Crystal record: Ca2MgY (P4mm)

The starting structure is a calculated one from the Alexandria database (agm003173791).

We optimised the atoms and lattice with plane-wave r2SCAN in our DFT code, keeping the symmetry. For comparison we relaxed it with PBEsol (our DFT code).

Computing times, on virtual CPUs of a shared AMD EPYC server
Method | k-points | One run
r2SCAN (our DFT code) | 10×10×4 | 48 s on 1 CPU
PBEsol (our DFT code) | 10×10×4 | 32 s on 1 CPU
TPSS (VASP) | 10×10×4 | not given
mBEEF (VASP) | 10×10×4 | not given
HSE06 (our DFT code) | 8×8×3 | 67 s on 2 CPUs
HISS+SOC (our DFT code) | 8×8×3 | 2.1 min on 8 CPUs
One run is the wall time to compute the 4-atom cell from scratch, at fixed geometry with those k-points, plus any analysis of its bands, orbitals and charges, which differs between methods.

The plasma energy is the unscreened one, from the bands' slopes on the Fermi surface, which was sampled on a fine grid of its own, and not on the k-mesh. It is not the plasmon's energy, which is shifted by transitions between bands. Among metals that have been measured, Drude fits to optical data mostly come within 10% of such values for simple and noble metals. They are up to about 40% lower for transition metals and their compounds, and lower still for strongly correlated ones. The mean over directions is a root mean square. The resistivity is only the part that phonons cause in a perfect, ordered crystal, by the Boltzmann equation with harmonic phonons and no thermal expansion. In tests, half of 74 compounds measured 1.1 to 2 times r2SCAN's value, or 1.2 to 2.1 times PBEsol's, in part from their defects. A quarter measured more, carbides often several times as much, and a few about a third less than was computed. With a mean free path under about 3 nm a real metal's resistivity begins to saturate. That is left out, and may be why PBEsol puts titanium's and vanadium's about 25% high. Vanadium's is 60% high in r2SCAN, which makes its coupling too strong. The mean over directions is the inverse of the mean conductivity, and is near a polycrystal's value.

The crystal is tetragonal (P4mm). Its primitive cell in POSCAR format:
Ca2MgY
1.0
3.8136 0 0
0 3.8136 0
0 0 9.6108
Mg Ca Y
1 2 1
Direct
0.5 0.5 0.7826
0 0 0.9975
0.5 0.5 0.3028
0 0 0.5855

Formation energy (eV/atom): r2SCAN gives −0.003, PBEsol gives 0.005
Volume per atom (Å³): r2SCAN gives 34.94, PBEsol gives 33.11
Resistivity from phonons at 300 K (mean over directions), in μΩ cm: r2SCAN gives 43.7, PBEsol gives 90.7
Drude plasma energy (mean over directions), in eV: r2SCAN gives 2.96, PBEsol gives 2.55

It has no band gap in r2SCAN. It has none in HSE06 or HISS+SOC either.

At 0 K, r2SCAN finds no imaginary vibration in a supercell of 128 atoms.